CrGaS2Br2 (Pmm2)

The starting structure is that of CrSBr (Pmmn), with 1/2 of the Cr replaced by Ga in one ordered arrangement.

How was it computed?
We optimised the atoms and lattice with plane-wave rev-vdW-DF2 in VASP, keeping the symmetry. We then ran LDA (GPAW) on the result.

Computing times, on virtual CPUs of a shared server
Method | k-points | One run
rev-vdW-DF2 (VASP) | 7×5×3 | not given
LDA (GPAW) | 7×5×3 | 83 s on 2 CPUs
One run is the wall time to compute the 6-atom cell from scratch, at fixed geometry with those k-points, plus any analysis of its bands, orbitals and charges, which differs between methods.

The formation energy's elemental references include the Br2 molecule and the S8 molecule. Bulk CrGaS2Br2 was computed with parallel spins. At its relaxed geometry under rev-vdW-DF2, one antiparallel start ends about 25 meV per magnetic atom higher, and no other order was tried.

Where are the atoms?
The crystal is orthorhombic (Pmm2). Its primitive cell in extended XYZ format, in Å:
6
Lattice="3.5507 0 0 0 4.8189 0 0 0 7.9647" pbc="T T T"
S 1.775 2.409 7.388
S 0 0 0.647
Cr 0 2.409 1.021
Ga 1.775 0 6.942
Br 0 0 5.103
Br 1.775 2.409 2.794

Cr has 2 Br at 2.51 and 4 S at 2.39 to 2.44 Å; Ga has 2 Br at 2.56 and 4 S at 2.44 to 2.45 Å.

What does the calculation predict?
Band gap (eV): rev-vdW-DF2 gives 0.38, LDA gives 0.21
Formation energy (eV/atom): rev-vdW-DF2 gives −0.846
Spin moment per atom (μB): rev-vdW-DF2 gives 0.50, LDA gives 0.50
Volume per atom (Å³): rev-vdW-DF2 gives 22.71

In rev-vdW-DF2 the valence edge is mainly Cr d and S p; the conduction edge is mainly Cr d.